MoCuAl (Imma)

MoCuAl was derived from TaCuAl (Imma) by replacing Ta by Mo.

Method
We optimised the atoms and lattice with plane-wave r2SCAN, keeping the symmetry. For comparison we relaxed it with PBEsol.

Computing times, on virtual CPUs of a shared AMD EPYC server
Method | k-points | One run
r2SCAN | 11×11×11 | 71 s on 1 CPU
PBEsol | 11×11×11 | 53 s on 1 CPU
HSE06 | 9×9×9 | 83 s on 8 CPUs
HISS | 9×9×9 | 93 s on 8 CPUs
PBEsol+DMFT (w2dynamics) | 10×10×10 | not given
One run is the wall time to compute the 6-atom cell from scratch, at fixed geometry with those k-points, plus any analysis of its bands, orbitals and charges, which differs between methods. DMFT's k-points and times are for primitive cells, which can have fewer atoms, and one run covers its bands and all the iterations of its loop.

The plasma energy is the unscreened one, from the bands' slopes on the Fermi surface, which was sampled on a fine grid of its own, and not on the k-mesh. It is not the plasmon's energy, which is shifted by transitions between bands. Among metals that have been measured, Drude fits to optical data mostly come within 10% of such values for simple and noble metals. They are up to about 40% lower for transition metals and their compounds, and lower still for strongly correlated ones. The mean over directions is a root mean square. The resistivity is only the part that phonons cause in a perfect, ordered crystal, by the Boltzmann equation with harmonic phonons and no thermal expansion. In tests, half of 74 compounds measured 1.1 to 2 times r2SCAN's value, or 1.2 to 2.1 times PBEsol's, in part from their defects. A quarter measured more, carbides often several times as much, and a few about a third less than was computed. The mean over directions is the inverse of the mean conductivity, and is near a polycrystal's value.

Properties
Property | r2SCAN | PBEsol
Formation energy (eV/atom) | −0.204 | −0.173
Volume per atom (Å³) | 13.45 | 13.30
Resistivity from phonons at 300 K (mean over directions), in μΩ cm | 37.0 | 38.9
Drude plasma energy (mean over directions), in eV | 3.30 | 3.31

It has no band gap in r2SCAN, and the states at the Fermi level are mainly Mo d. It has none in HSE06 or HISS either. The force field EAM disagrees on the volume per atom, giving 14.87 Å³. Dynamical mean-field theory (PBEsol+DMFT in w2dynamics; U = 3.2 eV and J = 0.53 eV on Mo d) describes the paramagnet at 600 K. Such results depend on U and J. The paramagnet is a Fermi liquid. It has a mass enhancement of 1.1 and no large unscreened d moment.

Stability
At 0 K, r2SCAN finds no imaginary vibration in a supercell of 384 atoms, though the machine-learned potential MACE-MPA-0 finds almost no stiffness against one strain.

Structure
Orthorhombic, Imma (No. 74), with a = 4.770 Å, b = 4.990 Å, c = 6.781 Å
Al 4a (0, 0, 0)
Cu 4d (1/4, 1/4, 3/4)
Mo 4e (0, 1/4, 0.369)